Computed properties of Ti3In2Al (P4/mmm)

This crystal was modelled from Sc3In2Al (P4/mmm) by replacing Sc by Ti.

Method
r2SCAN: meta-GGA DFT (our DFT code), gave the structure
HSE06: hybrid DFT (our DFT code), relaxed for itself

Computing times, on virtual CPUs of a shared AMD EPYC server
Method | k-points | One run
r2SCAN (our DFT code) | 12×12×3 | 36 s on 1 CPU
r2SCAN+SOC (our DFT code) | 12×12×3 | 58 s on 1 CPU
rMS-RPBEl (VASP) | 12×12×3 | not given
HSEsol (our DFT code) | 10×10×3 | 29 s on 4 CPUs
HSE06 (our DFT code) | 10×10×3 | 32 s on 4 CPUs
One run is the wall time to compute the 6-atom cell from scratch, at fixed geometry with those k-points, plus any analysis of its bands, orbitals and charges, which differs between methods.

The plasma energy is the unscreened one, from the bands' slopes on the Fermi surface, which was sampled on a fine grid of its own, and not on the k-mesh. It is not the plasmon's energy, which is shifted by transitions between bands. Among metals that have been measured, Drude fits to optical data mostly come within 10% of such values for simple and noble metals. They are up to about 40% lower for transition metals and their compounds, and lower still for strongly correlated ones. The mean over directions is a root mean square, and can be far from the value in any one direction: here the values in the basal plane and along c differ by a factor of up to 2.1. The resistivity is only the part that phonons cause in a perfect, ordered crystal, by the Boltzmann equation with harmonic phonons and no thermal expansion. In tests, half of 74 compounds measured 1.1 to 2 times r2SCAN's value, or 1.2 to 2.1 times PBEsol's, in part from their defects. A quarter measured more, carbides often several times as much, and a few about a third less than was computed. The mean over directions is the inverse of the mean conductivity, and is near a polycrystal's value. HSE06 tends to make a metal's bands too wide and its moments too large, so a GGA is often nearer to measurement.

Structure
data_Ti3In2Al
_symmetry_space_group_name_H-M 'P4/mmm'
_symmetry_Int_Tables_number 123
_cell_length_a 2.936
_cell_length_b 2.936
_cell_length_c 12.508
_cell_angle_alpha 90
_cell_angle_beta 90
_cell_angle_gamma 90
loop_
_atom_site_label
_atom_site_fract_x
_atom_site_fract_y
_atom_site_fract_z
Al1 0.5 0.5 0.5
Ti1 0 0 0
Ti2 0 0 0.3482
In1 0.5 0.5 0.1726

Stability
At 0 K, r2SCAN finds no imaginary vibration in a supercell of 192 atoms.

Properties
Method | Formation energy (eV/atom) | Volume per atom (Å³) | Resistivity from phonons at 300 K (mean over directions), in μΩ cm | Drude plasma energy (mean over directions), in eV
r2SCAN | −0.318 | 17.97 | 21.9 | 3.95
HSE06 | −0.302 | 17.90 | n/a | n/a

It has no band gap in r2SCAN, and the states at the Fermi level are mainly Ti d. It has none in HSEsol or HSE06 either.